Pd5Cu4 (I4/m)

This crystal was modelled from Pd5Au4 (I4/m) by replacing Au by Cu.

Method
The geometry is from r2SCAN (VASP, 500 eV cutoff) under symmetry constraints. Values from the machine-learned potential SevenNet-l3i5 follow a separate relaxation.

Computing times, on virtual CPUs of a shared Intel Xeon server
Method | k-points | One run
r2SCAN (VASP) | 11×11×11 | 5.2 min on 16 CPUs
SevenNet-l3i5 | n/a | 1 s on 1 CPU
One run is the wall time to compute the 9-atom cell from scratch, at fixed geometry with those k-points, plus any analysis of its bands, orbitals and charges, which differs between methods.

A machine-learned potential finds that this structure, once disturbed, distorts and gains at least 22 meV per atom. The density of states is a broadened average over interpolated bands, and can be 20% or more from the value at the Fermi level itself.

Structure
The crystal is tetragonal (I4/m). Its primitive cell in fractional coordinates:
a, b, c = 2.767, 6.813, 6.813 Å; α, β, γ = 92.36°, 101.72°, 78.28°
Pd 0 0 0
Pd 0.6484 0.0372 0.3341
Pd 0.3516 0.9628 0.6659
Pd 0.6856 0.6659 0.0372
Pd 0.3144 0.3341 0.9628
Cu 0.6562 0.3107 0.623
Cu 0.3438 0.6893 0.377
Cu 0.9668 0.377 0.3107
Cu 0.0332 0.623 0.6893

Properties
Property | Method and value
Formation energy (eV/atom) | r2SCAN gives −0.029, SevenNet-l3i5 gives −0.050
Volume per atom (Å³) | r2SCAN gives 13.68, SevenNet-l3i5 gives 14.03
Density of states at E_F (states/eV per atom) | r2SCAN gives 0.57

It has no band gap in r2SCAN, and the states at the Fermi level are mainly Pd d.

Stability
At 0 K, SevenNet-l3i5 finds it unstable, with imaginary vibration at the zone centre (down to 41i cm⁻¹).